Relaxed structures: NaSbS3

In NaSbS3, every Na atom was replaced by Li or K. Each began in the structure of NaSbS3, and the atoms and the lattice relaxed within its symmetry.

LiSbS3 (R3c), relaxed in PBEsol (VASP):
{"group": "R3c", "cell": {"a": 6.344, "c": 17.015}, "sites": [["Li", "6a", 0, 0, 0.2045], ["S", "18b", 0.036, 0.3637, 0.2743], ["Sb", "6a", 0, 0, 0.0009]]}
